Relaxed structures: BaCa

One point defect at a time was put into BaCa: Ba-on-Ca antisite; Kr interstitial; N interstitial. The perfect cell has 32 atoms. Its lattice was held, and the atoms relaxed.

A neutral Ba-on-Ca antisite in BaCa (R-3m), 32-atom cell, relaxed in r2SCAN:
{"group": "R-3m", "cell": {"a": 16.737, "c": 20.957}, "sites": [["Ba", "3a", 0, 0, 0], ["Ba", "3b", 0, 0, 0.5], ["Ba", "9e", 0, 0.5, 0], ["Ba", "18f", 0, 0.2488, 0], ["Ba", "18h", 0.0849, 0.1699, 0.6696], ["Ca", "9d", 0, 0.5, 0.5], ["Ca", "18g", 0, 0.256, 0.5], ["Ca", "18h", 0.0829, 0.1659, 0.1661]]}

A neutral Ba-on-Ca antisite in BaCa (R-3m), 32-atom cell, relaxed in PBEsol:
{"group": "R-3m", "cell": {"a": 16.271, "c": 20.268}, "sites": [["Ba", "3a", 0, 0, 0], ["Ba", "3b", 0, 0, 0.5], ["Ba", "9e", 0, 0.5, 0], ["Ba", "18f", 0, 0.249, 0], ["Ba", "18h", 0.0846, 0.1693, 0.6691], ["Ca", "9d", 0, 0.5, 0.5], ["Ca", "18g", 0, 0.2544, 0.5], ["Ca", "18h", 0.083, 0.166, 0.1663]]}

A neutral Kr interstitial in BaCa (R-3m), 32-atom cell, relaxed in r2SCAN:
{"group": "R3m", "cell": {"a": 16.737, "c": 20.957}, "sites": [["Ba", "3a", 0, 0, 0.0128], ["Ba", "9b", 0.0827, 0.1655, 0.6698], ["Ba", "9b", 0.1689, 0.3378, 0.3368], ["Ba", "9b", 0.1733, 0.0867, 0.341], ["Ba", "18c", 0.083, 0.4156, 0.6636], ["Ca", "3a", 0, 0, 0.5019], ["Ca", "9b", 0.1064, 0.2128, 0.1626], ["Ca", "9b", 0.1619, 0.0809, 0.8361], ["Ca", "9b", 0.1689, 0.3378, 0.8319], ["Ca", "18c", 0.0086, 0.2514, 0.5022], ["Kr", "3a", 0, 0, 0.2064]]}

A neutral Kr interstitial in BaCa (R-3m), 32-atom cell, relaxed in PBEsol:
{"group": "R3m", "cell": {"a": 16.271, "c": 20.268}, "sites": [["Ba", "3a", 0, 0, 0.0109], ["Ba", "9b", 0.0827, 0.1654, 0.67], ["Ba", "9b", 0.1684, 0.3369, 0.3361], ["Ba", "9b", 0.1728, 0.0864, 0.3407], ["Ba", "18c", 0.0831, 0.4152, 0.6642], ["Ca", "3a", 0, 0, 0.5025], ["Ca", "9b", 0.1059, 0.2119, 0.1618], ["Ca", "9b", 0.1629, 0.0815, 0.836], ["Ca", "9b", 0.1688, 0.3376, 0.8328], ["Ca", "18c", 0.0084, 0.2513, 0.5022], ["Kr", "3a", 0, 0, 0.206]]}

A neutral N interstitial in BaCa (R-3m), 32-atom cell, relaxed in r2SCAN:
{"group": "R3m", "cell": {"a": 16.737, "c": 20.957}, "sites": [["Ba", "3a", 0, 0, 0.9908], ["Ba", "9b", 0.083, 0.166, 0.6661], ["Ba", "9b", 0.1536, 0.0768, 0.3227], ["Ba", "9b", 0.1676, 0.3351, 0.3369], ["Ba", "18c", 0.0009, 0.2497, 0.0037], ["Ca", "3a", 0, 0, 0.497], ["Ca", "9b", 0.0078, 0.5039, 0.5013], ["Ca", "9b", 0.0702, 0.1404, 0.1733], ["Ca", "9b", 0.1698, 0.0849, 0.8338], ["Ca", "18c", 0.0851, 0.4144, 0.168], ["N", "3a", 0, 0, 0.23]]}

A neutral N interstitial in BaCa (R-3m), 32-atom cell, relaxed in PBEsol:
{"group": "R3m", "cell": {"a": 16.271, "c": 20.268}, "sites": [["Ba", "3a", 0, 0, 0.9918], ["Ba", "9b", 0.0832, 0.1665, 0.6669], ["Ba", "9b", 0.1547, 0.0774, 0.3253], ["Ba", "9b", 0.1673, 0.3347, 0.3356], ["Ba", "18c", 0.0006, 0.2496, 0.0027], ["Ca", "3a", 0, 0, 0.4989], ["Ca", "9b", 0.0052, 0.5026, 0.5012], ["Ca", "9b", 0.0715, 0.1431, 0.173], ["Ca", "9b", 0.1693, 0.0847, 0.8337], ["Ca", "18c", 0.0842, 0.415, 0.1677], ["N", "3a", 0, 0, 0.2296]]}
